Relaxed structures: FeTi2Ge2

In FeTi2Ge2, every Ge atom was replaced by Si or Ga. Each began in the structure of FeTi2Ge2, and the atoms and the lattice relaxed within its symmetry.

FeTi2Ge2 (P4/mbm), spin-polarized, relaxed in GAM (VASP) (doubtful):
{"group": "P4/mbm", "cell": {"a": 6.437, "c": 3.6}, "sites": [["Fe", "2b", 0, 0, 0.5], ["Ge", "4h", 0.1351, 0.3649, 0.5], ["Ti", "4g", 0.1694, 0.6694, 0]]}

FeTi2Ge2 (P4/mbm), spin-polarized, relaxed in r2SCAN (VASP) (doubtful):
{"group": "P4/mbm", "cell": {"a": 6.4, "c": 3.69}, "sites": [["Fe", "2b", 0, 0, 0.5], ["Ge", "4h", 0.1362, 0.3638, 0.5], ["Ti", "4g", 0.1715, 0.6715, 0]]}

FeTi2Ga2 (P4/mbm), spin-polarized, unstable to distortion according to a learned potential, relaxed in GAM (VASP) (doubtful):
{"group": "P4/mbm", "cell": {"a": 6.643, "c": 3.532}, "sites": [["Fe", "2b", 0, 0, 0.5], ["Ga", "4h", 0.1339, 0.3661, 0.5], ["Ti", "4g", 0.169, 0.669, 0]]}

FeTi2Si2 (P4/mbm), held on the lattice of FeTi2Ge2, spin-polarized, relaxed in PBEsol (VASP):
{"group": "P4/mbm", "cell": {"a": 6.178, "c": 3.784}, "sites": [["Fe", "2b", 0, 0, 0.5], ["Si", "4h", 0.1396, 0.3604, 0.5], ["Ti", "4g", 0.1662, 0.6662, 0]]}

FeTi2Si2 (P4/mbm), held on the lattice of FeTi2Ge2, spin-polarized, relaxed in r2SCAN (VASP) (doubtful):
{"group": "P4/mbm", "cell": {"a": 6.401, "c": 3.688}, "sites": [["Fe", "2b", 0, 0, 0.5], ["Si", "4h", 0.1315, 0.3685, 0.5], ["Ti", "4g", 0.1724, 0.6724, 0]]}
